Crystal record: MnSbO2F2 (C2/c)

The starting structure is that of SbFeO2F2 (C2/c), with Fe replaced by Mn.

VASP relaxed the atoms and the lattice in PBE+U, with PBE PAW potentials (O, F, Mn_pv, Sb), a 520 eV cutoff, Gaussian smearing of 0.05 eV, U = 3.9 eV on Mn d and 5×5×4 k-points along the computed cell's own vectors. r2SCAN was run once at that geometry, with no U, from the same starting spins. The spins are collinear and spin–orbit coupling is left out, so no moment has an orbital part. An atom's moment is the part within a sphere round it, so the atoms' moments needn't add up to the cell's. In a test, such moments on V to Ni lay typically 0.2 to 0.4 μB from measured ordered moments. In a test, a search of spin orders like the one below ended with antiparallel spins for three in four known antiferromagnets, and with parallel ones for seven in eight ferromagnets.

Computing times, on virtual CPUs of a shared Intel Xeon server
Method | k-points | Work | Runs | Total CPU time
PBE+U (VASP) | 5×5×4 | 1 cell of 12 atoms, relaxed | 5 | 2.8 h
r2SCAN (VASP) | 5×5×4 | 1 cell of 12 atoms, fixed geometry | 1 | 52 min
A total includes any relaxation, mostly from another method's geometry, and further runs for band edges, spin states, other properties or references, whose cells and meshes can differ.

The PBE+U formation energy is against the pure elements, each relaxed by the same method but with no U on Mn. It includes the fitted corrections of Wang et al. (2021) that the Materials Project uses: −0.687 eV for each O, −0.462 eV for each F and −1.668 eV for each Mn. In a test on known compounds, such values lay typically 0.05 eV per atom from measured enthalpies, and over 0.18 in one case of ten. It doesn't show whether the crystal is stable against other compounds.

The crystal is monoclinic, C2/c (No. 15), with a = 11.713 Å, b = 5.154 Å, c = 5.700 Å, β = 104.0°. These and the sites are of the conventional cell, and the computed one has 12 atoms.

Element | Site | Position | Spin moment in PBE+U (μB) | Spin moment in r2SCAN (μB)
O | 8f | 0.4017, 0.4107, 0.0296 | −0.03 | −0.01
F | 8f | 0.3067, 0.0342, 0.3410 | 0.02 | 0.04
Mn | 4c | 1/4, 1/4, 0 | 3.89 | 3.79
Sb | 4e | 0, 0.1811, 1/4 | 0.01 | 0.01

Net spin moment of the 12-atom cell: PBE+U gives 8.00 μB, r2SCAN gives 7.99 μB
Formation energy: PBE+U gives −2.310 eV/atom
Volume: PBE+U gives 13.91 Å³ per atom

In PBE+U the state given has parallel spins, and a gap at the computed k-points. Its spins started with sizes of 5 μB on Mn. The crystal was first relaxed from a start with parallel spins, and two other patterns of signs were then tried at that geometry. The first state is the one given. The nearest other had antiparallel spins that cancel, and lay 1 meV per atom of Mn above it. So small a difference leaves the true order open. The relaxation kept the symmetry of the atoms and their starting spins. Any distortions of under 0.02 Å were then averaged out.